Relaxed structures: BaPbHf2O6

Hydrostatic pressure was applied to BaPbHf2O6. The atoms and the lattice relaxed at each pressure.

BaPbHf2O6 (P4/mmm), at 2.5 GPa, relaxed in PBEsol:
{"group": "P4/mmm", "cell": {"a": 4.12, "c": 8.235}, "sites": [["Ba", "1b", 0, 0, 0.5], ["Hf", "2h", 0.5, 0.5, 0.2479], ["O", "1c", 0.5, 0.5, 0], ["O", "1d", 0.5, 0.5, 0.5], ["O", "4i", 0, 0.5, 0.2494], ["Pb", "1a", 0, 0, 0]]}

BaPbHf2O6 (P4/mmm), at 5 GPa, relaxed in PBEsol:
{"group": "P4/mmm", "cell": {"a": 4.101, "c": 8.199}, "sites": [["Ba", "1b", 0, 0, 0.5], ["Hf", "2h", 0.5, 0.5, 0.2479], ["O", "1c", 0.5, 0.5, 0], ["O", "1d", 0.5, 0.5, 0.5], ["O", "4i", 0, 0.5, 0.2494], ["Pb", "1a", 0, 0, 0]]}

BaPbHf2O6 (P4/mmm), at 7.5 GPa, relaxed in PBEsol:
{"group": "P4/mmm", "cell": {"a": 4.084, "c": 8.165}, "sites": [["Ba", "1b", 0, 0, 0.5], ["Hf", "2h", 0.5, 0.5, 0.248], ["O", "1c", 0.5, 0.5, 0], ["O", "1d", 0.5, 0.5, 0.5], ["O", "4i", 0, 0.5, 0.2494], ["Pb", "1a", 0, 0, 0]]}
